Hexagonal SiNb3C2N2 from first principles

This crystal was derived from TiNb3C2N2 (P-6m2; itself made from NbN by substitution) by replacing Ti by Si.

The DFT code relaxed the cell in PBE, with the DFT code's soft PAW datasets, plane waves to 420 eV, Gaussian smearing of 0.1 eV. A copy was also relaxed with the machine-learned potential MACE-MPA-0.

Computing times, on virtual CPUs of a shared Intel Xeon (Granite Rapids) server
Method | k-points | One run
PBE | 14×14×3 | 39 s on 1 CPU
MACE-MPA-0 | n/a | under 1 s on 1 CPU
One run is the wall time to compute the 8-atom cell from scratch, at fixed geometry with those k-points, plus any analysis of its bands, orbitals and charges, which differs between methods.

A machine-learned potential finds that this structure, once disturbed, distorts and gains at least 200 meV per atom. The density of states is a broadened average over interpolated bands, and can be 20% or more from the value at the Fermi level itself. The formation energy's elemental references include diamond-cubic C.

The crystal is hexagonal (P-6m2). Its primitive cell in extended XYZ format, in Å:
8
Lattice="2.9869 0 0 -1.4935 2.5867 0 0 0 10.9841" pbc="T T T"
C 0 0 9.572
C 0 0 1.412
N 0 0 6.682
N 0 0 4.302
Si 1.493 0.862 5.492
Nb 1.493 0.862 0
Nb 0 1.724 8.284
Nb 0 1.724 2.7

Formation energy (eV/atom): PBE gives −0.348, MACE-MPA-0 gives −0.360
Volume per atom (Å³): PBE gives 10.61, MACE-MPA-0 gives 11.03
Density of states at E_F (states/eV per atom): PBE gives 0.34
Highest phonon at Γ (cm⁻¹): PBE gives 704, MACE-MPA-0 gives 622

It has no band gap in PBE, and the states at the Fermi level are mainly Nb d.

At 0 K, PBE finds it unstable, with imaginary vibration at the zone centre (down to 251i cm⁻¹).